Relaxed structures: WSTe

In a sheet of WSTe, one S atom in 12 was replaced by As or I. All runs used one cell of 36 atoms, in which the atoms and the in-plane lattice relaxed.

A sheet of WSTe, relaxed in r2SCAN+SOC (our DFT code):
36
Lattice="0 -11.5941 0 10.1073 5.7971 0 0 0 16.7955" pbc="T T F"
Te 0 -7.407 6.558
Te 3.369 -7.407 6.558
Te 6.738 -7.407 6.558
Te 0 -1.61 6.558
Te 3.369 -1.61 6.558
Te 6.738 -1.61 6.558
S 1.685 -10.28 6.87
S 1.685 -4.483 6.87
S 5.054 -4.483 6.87
S 8.423 -4.483 6.87
S 5.054 1.314 6.87
S 8.423 1.314 6.87
W 0 -9.422 8.398
W 3.369 -9.422 8.398
W 1.685 -6.332 8.398
W 5.054 -6.332 8.398
W 8.423 -6.332 8.398
W 0 -3.625 8.398
W 3.369 -3.625 8.398
W 6.738 -3.625 8.398
W 1.685 -0.535 8.398
W 5.054 -0.535 8.398
W 8.423 -0.535 8.398
W 6.738 2.173 8.398
S 1.685 -10.28 9.926
S 1.685 -4.483 9.926
S 5.054 -4.483 9.926
S 8.423 -4.483 9.926
S 5.054 1.314 9.926
S 8.423 1.314 9.926
Te 0 -7.407 10.238
Te 3.369 -7.407 10.238
Te 6.738 -7.407 10.238
Te 0 -1.61 10.238
Te 3.369 -1.61 10.238
Te 6.738 -1.61 10.238

As substituting for S in a sheet of WSTe, 1 in 12, relaxed in r2SCAN (our DFT code):
36
Lattice="0 -11.6308 0 10.1192 5.8154 0 0 0 16.7955" pbc="T T F"
As 1.687 -10.31 6.637
Te 0.004 -7.431 6.574
Te 3.369 -7.431 6.574
Te 6.743 -7.435 6.582
Te 0.001 -1.619 6.573
Te 3.372 -1.619 6.573
Te 6.749 -1.62 6.582
S 1.687 -4.486 6.872
S 5.06 -4.495 6.873
S 8.429 -4.497 6.867
S 5.063 1.318 6.867
S 8.432 1.321 6.873
W 3.377 -9.465 8.395
W 1.687 -6.326 8.403
W 5.056 -6.336 8.408
W 8.434 -6.338 8.405
W 6.748 -3.654 8.41
W 3.374 -3.649 8.409
W 10.115 -3.65 8.395
W 1.687 -0.524 8.394
W 5.059 -0.522 8.405
W 8.437 -0.52 8.408
W 6.744 2.161 8.41
W 10.118 2.167 8.409
S 1.687 -10.31 9.905
S 1.687 -4.493 9.941
S 5.061 -4.495 9.944
S 8.434 -4.502 9.942
S 5.059 1.313 9.942
S 8.431 1.32 9.944
Te 0.005 -7.432 10.233
Te 3.368 -7.432 10.233
Te 6.746 -7.433 10.232
Te 0 -1.617 10.236
Te 3.373 -1.617 10.236
Te 6.747 -1.618 10.232

As substituting for S in a sheet of WSTe, 1 in 12, relaxed in PBEsol (our DFT code):
36
Lattice="0 -11.4309 0 9.9756 5.7155 0 0 0 16.7955" pbc="T T F"
As 1.663 -10.136 6.615
Te 0.004 -7.303 6.55
Te 3.321 -7.303 6.55
Te 6.65 -7.303 6.56
Te 0.003 -1.589 6.552
Te 3.322 -1.589 6.552
Te 6.651 -1.588 6.56
S 1.663 -4.413 6.869
S 4.995 -4.418 6.868
S 8.318 -4.42 6.865
S 4.983 1.296 6.865
S 8.306 1.297 6.868
W 0.003 -9.286 8.399
W 3.322 -9.286 8.399
W 1.663 -6.241 8.403
W 4.982 -6.243 8.407
W 8.32 -6.242 8.406
W 3.329 -3.576 8.408
W 6.657 -3.577 8.408
W 1.663 -0.525 8.398
W 4.981 -0.527 8.406
W 8.318 -0.528 8.407
W 6.643 2.138 8.408
W 9.971 2.14 8.408
S 1.663 -10.133 9.918
S 1.663 -4.42 9.941
S 4.995 -4.419 9.947
S 8.32 -4.421 9.947
S 4.981 1.294 9.947
S 8.306 1.297 9.947
Te 0.002 -7.302 10.258
Te 3.323 -7.302 10.258
Te 6.651 -7.302 10.252
Te 0.003 -1.592 10.258
Te 3.322 -1.592 10.258
Te 6.649 -1.586 10.252

As substituting for S in a sheet of WSTe, 1 in 12, relaxed in HSE06 (VASP):
36
Lattice="0 -11.495 0 10.0133 5.7475 0 0 0 16.7955" pbc="T T F"
As 1.669 -10.191 6.636
Te 0.004 -7.343 6.57
Te 3.334 -7.343 6.57
Te 6.674 -7.345 6.577
Te 0.001 -1.598 6.569
Te 3.336 -1.598 6.569
Te 6.677 -1.597 6.577
S 1.669 -4.437 6.878
S 5.01 -4.444 6.878
S 8.343 -4.446 6.873
S 5.008 1.302 6.873
S 8.341 1.303 6.878
W 3.342 -9.344 8.397
W 1.669 -6.265 8.403
W 5.003 -6.273 8.407
W 8.348 -6.274 8.405
W 3.341 -3.597 8.408
W 6.679 -3.6 8.409
W 10.009 -3.596 8.397
W 1.669 -0.529 8.396
W 5.003 -0.526 8.405
W 8.348 -0.525 8.407
W 6.672 2.147 8.409
W 10.01 2.15 8.408
S 1.669 -10.191 9.903
S 8.346 -4.45 9.938
S 1.669 -4.443 9.934
S 5.011 -4.445 9.938
S 5.005 1.297 9.938
S 8.341 1.303 9.938
Te 0.004 -7.342 10.239
Te 3.334 -7.342 10.239
Te 6.676 -7.343 10.236
Te 0.001 -1.598 10.24
Te 3.337 -1.598 10.24
Te 6.675 -1.596 10.236

I substituting for S in a sheet of WSTe, 1 in 12, relaxed in r2SCAN (our DFT code):
36
Lattice="0 -11.7548 0 10.1662 5.8774 0 0 0 16.7955" pbc="T T F"
I 1.694 -10.428 6.39
Te 6.783 -7.508 6.619
Te 3.419 -7.44 6.601
Te 3.423 -1.706 6.603
Te 6.772 -1.63 6.619
Te 10.136 -1.563 6.601
Te 10.132 4.171 6.603
S 1.694 -4.549 6.902
S 5.082 -4.545 6.908
S 8.403 -4.545 6.859
S 5.152 1.332 6.859
S 8.473 1.333 6.908
W 3.485 -9.551 8.363
W 1.694 -6.389 8.423
W 5.097 -6.382 8.436
W 8.482 -6.368 8.41
W 0.006 -3.718 8.438
W 3.383 -3.718 8.438
W 6.77 -3.698 8.425
W 10.07 -3.674 8.363
W 1.694 -0.59 8.373
W 5.073 -0.491 8.41
W 8.458 -0.504 8.436
W 6.785 2.179 8.425
S 1.694 -10.41 9.763
S 8.475 -4.53 9.942
S 5.08 1.348 9.942
S 1.694 -4.561 9.971
S 5.086 -4.543 9.969
S 8.469 1.334 9.969
Te 3.395 -7.538 10.219
Te 6.8 -7.507 10.235
Te 10.16 -1.66 10.219
Te 0.012 -1.63 10.219
Te 3.377 -1.63 10.219
Te 6.755 -1.63 10.235

I substituting for S in a sheet of WSTe, 1 in 12, relaxed in PBEsol (our DFT code):
36
Lattice="0 -11.5341 0 10.0023 5.7671 0 0 0 16.7955" pbc="T T F"
I 1.667 -10.247 6.383
Te 6.675 -7.365 6.596
Te 3.364 -7.308 6.581
Te 3.364 -1.668 6.568
Te 6.661 -1.598 6.596
Te 9.973 -1.541 6.581
Te 9.972 4.099 6.568
S 8.282 -4.46 6.84
S 5.055 1.307 6.84
S 1.667 -4.456 6.893
S 5.002 -4.459 6.896
S 8.335 1.308 6.896
W 3.413 -9.373 8.373
W 1.667 -6.282 8.42
W 5.014 -6.273 8.435
W 8.357 -6.255 8.409
W 0.001 -3.624 8.436
W 3.333 -3.624 8.436
W 6.669 -3.624 8.422
W 9.923 -3.606 8.373
W 1.667 -0.586 8.376
W 4.98 -0.487 8.409
W 8.322 -0.506 8.435
W 6.667 2.143 8.422
S 1.667 -10.224 9.805
S 1.667 -4.468 9.973
S 5.006 -4.455 9.974
S 8.343 -4.445 9.96
S 4.993 1.322 9.96
S 8.331 1.312 9.974
Te 3.34 -7.398 10.241
Te 0.012 -1.596 10.249
Te 3.322 -1.596 10.249
Te 9.996 -1.631 10.241
Te 6.692 -7.368 10.253
Te 6.645 -1.601 10.253

I substituting for S in a sheet of WSTe, 1 in 12, relaxed in r2SCAN+SOC (our DFT code):
36
Lattice="0 -11.7522 0 10.166 5.8761 0 0 0 16.7955" pbc="T T F"
I 1.694 -10.425 6.382
Te 6.783 -7.506 6.618
Te 3.418 -7.439 6.601
Te 3.423 -1.705 6.601
Te 6.772 -1.63 6.618
Te 10.136 -1.563 6.601
Te 10.131 4.171 6.601
S 1.694 -4.547 6.901
S 5.082 -4.543 6.908
S 8.402 -4.545 6.857
S 5.153 1.331 6.857
S 8.473 1.333 6.908
W 3.49 -9.55 8.364
W 1.694 -6.386 8.424
W 5.096 -6.381 8.437
W 8.482 -6.367 8.41
W 0.007 -3.717 8.438
W 3.382 -3.717 8.438
W 6.771 -3.699 8.425
W 10.065 -3.674 8.364
W 1.694 -0.591 8.374
W 5.072 -0.491 8.41
W 8.458 -0.505 8.437
W 6.783 2.177 8.425
S 1.694 -10.407 9.761
S 8.473 -4.53 9.945
S 5.081 1.347 9.945
S 1.694 -4.558 9.973
S 5.086 -4.542 9.969
S 8.469 1.334 9.969
Te 3.394 -7.535 10.221
Te 6.8 -7.505 10.236
Te 10.161 -1.659 10.221
Te 0.012 -1.629 10.221
Te 3.377 -1.629 10.221
Te 6.755 -1.629 10.236

I substituting for S in a sheet of WSTe, 1 in 12, relaxed in HSE06 (VASP):
36
Lattice="0 -11.6106 0 10.0487 5.8053 0 0 0 16.7955" pbc="T T F"
I 1.675 -10.304 6.396
Te 6.702 -7.417 6.61
Te 3.381 -7.346 6.591
Te 3.387 -1.68 6.6
Te 6.696 -1.612 6.61
Te 10.017 -1.54 6.591
Te 10.011 4.125 6.6
S 1.675 -4.5 6.904
S 5.023 -4.492 6.909
S 8.315 -4.487 6.861
S 5.083 1.318 6.861
S 8.375 1.313 6.909
W 3.429 -9.421 8.364
W 1.675 -6.332 8.422
W 5.04 -6.312 8.435
W 8.377 -6.294 8.411
W 0.003 -3.666 8.437
W 3.347 -3.666 8.437
W 6.693 -3.647 8.425
W 9.969 -3.616 8.364
W 1.675 -0.582 8.373
W 5.022 -0.489 8.411
W 8.359 -0.506 8.435
W 6.706 2.158 8.425
S 1.675 -10.286 9.781
S 8.384 -4.472 9.941
S 5.014 1.334 9.941
S 1.675 -4.512 9.965
S 5.026 -4.489 9.966
S 8.373 1.316 9.966
Te 3.359 -7.444 10.226
Te 6.719 -7.418 10.244
Te 0.008 -1.606 10.22
Te 3.342 -1.606 10.22
Te 6.679 -1.612 10.244
Te 10.039 -1.638 10.226
